Relaxed structures: V4Fe3Co

One point defect at a time was put into V4Fe3Co: Co vacancy; V-on-Co antisite. The perfect cell has 32 atoms. Its lattice was held, and the atoms relaxed.

V4Fe3Co (P4/mmm), spin-polarized, relaxed in r2SCAN (doubtful):
{"group": "P4/mmm", "cell": {"a": 2.909, "c": 11.621}, "sites": [["Co", "1d", 0.5, 0.5, 0.5], ["Fe", "1c", 0.5, 0.5, 0], ["Fe", "2h", 0.5, 0.5, 0.2504], ["V", "2g", 0, 0, 0.1269], ["V", "2g", 0, 0, 0.377]]}

V4Fe3Co (P4/mmm), spin-polarized, relaxed in PBEsol:
{"group": "P4/mmm", "cell": {"a": 2.843, "c": 11.365}, "sites": [["Co", "1d", 0.5, 0.5, 0.5], ["Fe", "1c", 0.5, 0.5, 0], ["Fe", "2h", 0.5, 0.5, 0.2485], ["V", "2g", 0, 0, 0.1245], ["V", "2g", 0, 0, 0.3722]]}

A neutral Co vacancy in V4Fe3Co (P4/mmm), 32-atom cell, spin-polarized, relaxed in r2SCAN (doubtful):
{"group": "I4/mmm", "cell": {"a": 5.818, "c": 23.242}, "sites": [["Co", "2a", 0, 0, 0], ["Co", "4c", 0, 0.5, 0], ["Fe", "4d", 0, 0.5, 0.25], ["Fe", "4e", 0, 0, 0.1215], ["Fe", "4e", 0, 0, 0.2502], ["Fe", "4e", 0, 0, 0.3734], ["Fe", "8g", 0, 0.5, 0.1238], ["V", "16m", 0.242, 0.242, 0.4406], ["V", "16m", 0.2492, 0.2492, 0.186]]}

A neutral Co vacancy in V4Fe3Co (P4/mmm), 32-atom cell, spin-polarized, relaxed in PBEsol:
{"group": "I4/mmm", "cell": {"a": 5.686, "c": 22.729}, "sites": [["Co", "2a", 0, 0, 0], ["Co", "4c", 0, 0.5, 0], ["Fe", "4d", 0, 0.5, 0.25], ["Fe", "4e", 0, 0, 0.1196], ["Fe", "4e", 0, 0, 0.2504], ["Fe", "4e", 0, 0, 0.3713], ["Fe", "8g", 0, 0.5, 0.1251], ["V", "16m", 0.2402, 0.2402, 0.439], ["V", "16m", 0.2477, 0.2477, 0.1868]]}

A neutral V-on-Co antisite in V4Fe3Co (P4/mmm), 32-atom cell, spin-polarized, relaxed in r2SCAN (doubtful):
{"group": "I4/mmm", "cell": {"a": 5.818, "c": 23.242}, "sites": [["Co", "2a", 0, 0, 0], ["Co", "4c", 0, 0.5, 0], ["Fe", "4d", 0, 0.5, 0.25], ["Fe", "4e", 0, 0, 0.1244], ["Fe", "4e", 0, 0, 0.2501], ["Fe", "4e", 0, 0, 0.3746], ["Fe", "8g", 0, 0.5, 0.1246], ["V", "2b", 0, 0, 0.5], ["V", "16m", 0.2497, 0.2497, 0.438], ["V", "16m", 0.2499, 0.2499, 0.1868]]}

A neutral V-on-Co antisite in V4Fe3Co (P4/mmm), 32-atom cell, spin-polarized, relaxed in PBEsol:
{"group": "I4/mmm", "cell": {"a": 5.686, "c": 22.729}, "sites": [["Co", "2a", 0, 0, 0], ["Co", "4c", 0, 0.5, 0], ["Fe", "4d", 0, 0.5, 0.25], ["Fe", "4e", 0, 0, 0.126], ["Fe", "4e", 0, 0, 0.2504], ["Fe", "4e", 0, 0, 0.3729], ["Fe", "8g", 0, 0.5, 0.1259], ["V", "2b", 0, 0, 0.5], ["V", "16m", 0.2496, 0.2496, 0.4363], ["V", "16m", 0.2496, 0.2496, 0.1879]]}
